Computed properties of YCoIr4 (Cmmm)

This crystal was built from YCo5 (P6/mmm) by replacing 80% of the Co by Ir in an ordered pattern.

Method
The geometry is from PBEsol (VASP, 450 eV cutoff) under symmetry constraints. Values from the machine-learned potential MACE-MPA-0 follow a separate relaxation.

Computing times, on virtual CPUs of a shared Intel Xeon server
Method | k-points | One run
PBEsol (VASP) | 9×9×9 | 1.7 min on 2 CPUs
MACE-MPA-0 | n/a | under 1 s on 1 CPU
One run is the wall time to compute the 6-atom cell from scratch, at fixed geometry with those k-points, plus any analysis of its bands, orbitals and charges, which differs between methods.

A machine-learned potential finds that this structure, once disturbed, distorts and gains at least 51 meV per atom. The properties listed below are for a state with no moment on Co. The density of states is a broadened average over interpolated bands, and can be 20% or more from the value at the Fermi level itself.

Structure
data_YCoIr4
_symmetry_space_group_name_H-M 'Cmmm'
_symmetry_Int_Tables_number 65
_cell_length_a 5.287
_cell_length_b 8.664
_cell_length_c 4.207
_cell_angle_alpha 90
_cell_angle_beta 90
_cell_angle_gamma 90
loop_
_atom_site_label
_atom_site_fract_x
_atom_site_fract_y
_atom_site_fract_z
Ir1 0 0.3514 0
Ir2 0.25 0.25 0.5
Co1 0 0.5 0.5
Y1 0 0 0

Stability
At 0 K, MACE-MPA-0 finds it unstable, with imaginary vibration in a supercell of 48 atoms (down to 72i cm⁻¹).

Properties
Property | Method and value
Formation energy (eV/atom) | PBEsol gives −0.243, MACE-MPA-0 gives −0.269
Volume per atom (Å³) | PBEsol gives 16.06, MACE-MPA-0 gives 16.74
Bulk modulus (GPa) | MACE-MPA-0 gives 214
Density of states within 0.4 eV of E_F (states/eV per atom) | PBEsol gives 1.30

It has no band gap in PBEsol, and the states at the Fermi level are mainly Ir d and Co d.